Relaxed structures: WAlO4

Biaxial strain was applied to WAlO4 in the (001) plane. Positive strain is tensile. The atoms and the rest of the lattice relaxed, so that the only stress is the imposed one.

WAlO4 (C2/m), relaxed in HSE06 (VASP):
{"group": "C2/m", "cell": {"a": 9.106, "b": 5.714, "c": 4.556, "beta": 92.36}, "sites": [["Al", "4i", 0.2392, 0, 0.511], ["O", "4i", 0.0971, 0, 0.8005], ["O", "4i", 0.1144, 0.5, 0.7779], ["O", "8j", 0.1505, 0.2542, 0.3017], ["W", "4g", 0, 0.2723, 0]]}

WAlO4 (C2/m), -1.2% biaxial strain in the (001) plane, relaxed in HSE06 (VASP):
{"group": "C2/m", "cell": {"a": 8.996, "b": 5.646, "c": 4.61, "beta": 92.44}, "sites": [["Al", "4i", 0.2396, 0, 0.5107], ["O", "4i", 0.1001, 0, 0.8038], ["O", "4i", 0.1172, 0.5, 0.7825], ["O", "8j", 0.1485, 0.2541, 0.3054], ["W", "4g", 0, 0.2717, 0]]}

WAlO4 (C2/m), -1.2% biaxial strain in the (001) plane, relaxed in PBEsol (VASP):
{"group": "C2/m", "cell": {"a": 9.021, "b": 5.658, "c": 4.624, "beta": 92.32}, "sites": [["Al", "4i", 0.2401, 0, 0.5105], ["O", "4i", 0.1011, 0, 0.8037], ["O", "4i", 0.1178, 0.5, 0.782], ["O", "8j", 0.1483, 0.2537, 0.306], ["W", "4g", 0, 0.2708, 0]]}

WAlO4 (C2/m), -1.2% biaxial strain in the (001) plane, relaxed in r2SCAN (VASP):
{"group": "C2/m", "cell": {"a": 9.013, "b": 5.661, "c": 4.619, "beta": 92.39}, "sites": [["Al", "4i", 0.24, 0, 0.5103], ["O", "4i", 0.1012, 0, 0.803], ["O", "4i", 0.1182, 0.5, 0.7816], ["O", "8j", 0.1485, 0.2539, 0.3067], ["W", "4g", 0, 0.2713, 0]]}

WAlO4 (C2/m), +1.2% biaxial strain in the (001) plane, relaxed in HSE06 (VASP):
{"group": "C2/m", "cell": {"a": 9.215, "b": 5.783, "c": 4.504, "beta": 92.3}, "sites": [["Al", "4i", 0.2389, 0, 0.5114], ["O", "4i", 0.0947, 0, 0.798], ["O", "4i", 0.1122, 0.5, 0.7745], ["O", "8j", 0.1518, 0.2542, 0.2989], ["W", "4g", 0, 0.2728, 0]]}

WAlO4 (C2/m), +1.2% biaxial strain in the (001) plane, relaxed in PBEsol (VASP):
{"group": "C2/m", "cell": {"a": 9.24, "b": 5.795, "c": 4.513, "beta": 92.16}, "sites": [["Al", "4i", 0.2393, 0, 0.5112], ["O", "4i", 0.0949, 0, 0.7972], ["O", "4i", 0.1125, 0.5, 0.7733], ["O", "8j", 0.152, 0.2538, 0.299], ["W", "4g", 0, 0.272, 0]]}

WAlO4 (C2/m), +1.2% biaxial strain in the (001) plane, relaxed in r2SCAN (VASP):
{"group": "C2/m", "cell": {"a": 9.232, "b": 5.799, "c": 4.511, "beta": 92.23}, "sites": [["Al", "4i", 0.2393, 0, 0.5109], ["O", "4i", 0.0954, 0, 0.7966], ["O", "4i", 0.1129, 0.5, 0.7729], ["O", "8j", 0.1523, 0.2539, 0.2996], ["W", "4g", 0, 0.2723, 0]]}

WAlO4 (C2/m), +2.4% biaxial strain in the (001) plane, relaxed in HSE06 (VASP):
{"group": "C2/m", "cell": {"a": 9.324, "b": 5.851, "c": 4.454, "beta": 92.24}, "sites": [["Al", "4i", 0.2386, 0, 0.5117], ["O", "4i", 0.0928, 0, 0.7962], ["O", "4i", 0.1103, 0.5, 0.7719], ["O", "8j", 0.1527, 0.2541, 0.2968], ["W", "4g", 0, 0.2732, 0]]}

WAlO4 (C2/m), +2.4% biaxial strain in the (001) plane, relaxed in PBEsol (VASP):
{"group": "C2/m", "cell": {"a": 9.35, "b": 5.864, "c": 4.46, "beta": 92.09}, "sites": [["Al", "4i", 0.2391, 0, 0.5115], ["O", "4i", 0.0928, 0, 0.7952], ["O", "4i", 0.1104, 0.5, 0.7702], ["O", "8j", 0.1532, 0.2537, 0.2966], ["W", "4g", 0, 0.2724, 0]]}

WAlO4 (C2/m), +2.4% biaxial strain in the (001) plane, relaxed in r2SCAN (VASP):
{"group": "C2/m", "cell": {"a": 9.342, "b": 5.868, "c": 4.46, "beta": 92.17}, "sites": [["Al", "4i", 0.239, 0, 0.5112], ["O", "4i", 0.0934, 0, 0.7946], ["O", "4i", 0.1109, 0.5, 0.77], ["O", "8j", 0.1533, 0.2539, 0.2973], ["W", "4g", 0, 0.2727, 0]]}

WAlO4 (C2/m), +2.4% biaxial strain in the (001) plane, other dimensions held, relaxed in HSE06 (VASP):
{"group": "C2/m", "cell": {"a": 9.324, "b": 5.851, "c": 4.557, "beta": 92.41}, "sites": [["Al", "4i", 0.2387, 0, 0.5117], ["O", "4i", 0.094, 0, 0.8006], ["O", "4i", 0.1114, 0.5, 0.7776], ["O", "8j", 0.1511, 0.2546, 0.299], ["W", "4g", 0, 0.2731, 0]]}

WAlO4 (C2/m), +2.4% biaxial strain in the (001) plane, other dimensions held, relaxed in PBEsol (VASP):
{"group": "C2/m", "cell": {"a": 9.35, "b": 5.864, "c": 4.568, "beta": 92.29}, "sites": [["Al", "4i", 0.2392, 0, 0.5112], ["O", "4i", 0.0944, 0, 0.7999], ["O", "4i", 0.1118, 0.5, 0.7764], ["O", "8j", 0.1513, 0.2542, 0.2993], ["W", "4g", 0, 0.2722, 0]]}

WAlO4 (C2/m), +2.4% biaxial strain in the (001) plane, other dimensions held, relaxed in r2SCAN (VASP):
{"group": "C2/m", "cell": {"a": 9.342, "b": 5.868, "c": 4.565, "beta": 92.36}, "sites": [["Al", "4i", 0.2392, 0, 0.5109], ["O", "4i", 0.0948, 0, 0.799], ["O", "4i", 0.1122, 0.5, 0.7758], ["O", "8j", 0.1516, 0.2543, 0.2998], ["W", "4g", 0, 0.2726, 0]]}
